Computed properties of Al2B3N3P2 (I-4m2)

The starting structure is that of BN (F-43m), with 2/5 of the B replaced by Al and 2/5 of the N replaced by P in one ordered arrangement.

VASP relaxed the cell in r2SCAN, with PBE PAW potentials (B, N, Al, P), a 520 eV cutoff, Gaussian smearing of 0.1 eV. A copy was also relaxed with PBEsol (VASP) and the machine-learned potential PET-OMat-S.

Computing times, on virtual CPUs of a shared AMD EPYC server
Method | k-points | One run
r2SCAN (VASP) | 12×12×12 | 4.9 min on 2 CPUs
PBEsol (VASP) | 12×12×12 | 3.7 min on 1 CPU
rSCAN (VASP) | 12×12×12 | 2.1 min on 8 CPUs
MS-B86bl (VASP) | 12×12×12 | 8 min on 1 CPU
PET-OMat-S | n/a | under 1 s on 1 CPU
One run is the wall time to compute the 10-atom cell from scratch, at fixed geometry with those k-points, plus any analysis of its bands, orbitals and charges, which differs between methods.

The formation energy's elemental references include orthorhombic P. Optical values are for the mean permittivity over polarisations, from direct transitions, broadened by 0.1 eV or more, and lack excitons, local fields and phonons. They have a k-mesh of their own (16×16×16), which can leave them a few per cent off. Free electrons have Gaussian fillings of 0.2 eV here, and an assumed damping of 0.1 eV. In tests on known metals, the reflectance of orange or red light was typically 5 points off, but up to 30 in coloured ones such as copper and gold. In tests on known crystals, the index and extinction at 193 nm were typically 0.1 off, and at times 0.6.

The crystal is tetragonal (I-4m2). Its primitive cell in POSCAR format:
Al2B3N3P2
1.0
0 -2.8962 0
-2.8962 0 0
1.4481 -1.4481 -11.7536
B N Al P
3 3 2 2
Direct
0.7863 0.2137 0.4275
0.2137 0.7863 0.5725
0 0 0
0.25 0.25 0.5
0.6778 0.8222 0.6444
0.8222 0.6778 0.3556
0.6273 0.3727 0.7455
0.3727 0.6273 0.2545
0.0507 0.4493 0.8986
0.4493 0.0507 0.1014

At 0 K, PET-OMat-S finds no imaginary vibration in a supercell of 40 atoms.

Property | r2SCAN | PBEsol | PET-OMat-S
Formation energy (eV/atom) | −0.462 | −0.469 | −0.416
Volume per atom (Å³) | 9.86 | 9.77 | 10.02
Reflectance at 589 nm (%) | 17.6 | 20.9 | n/a
Refractive index at 589 nm | 1.48 | 2.07 | n/a
Extinction coefficient at 193 nm | 1.67 | 2.19 | n/a
Bulk modulus (GPa) | n/a | n/a | 180

It has no band gap in r2SCAN.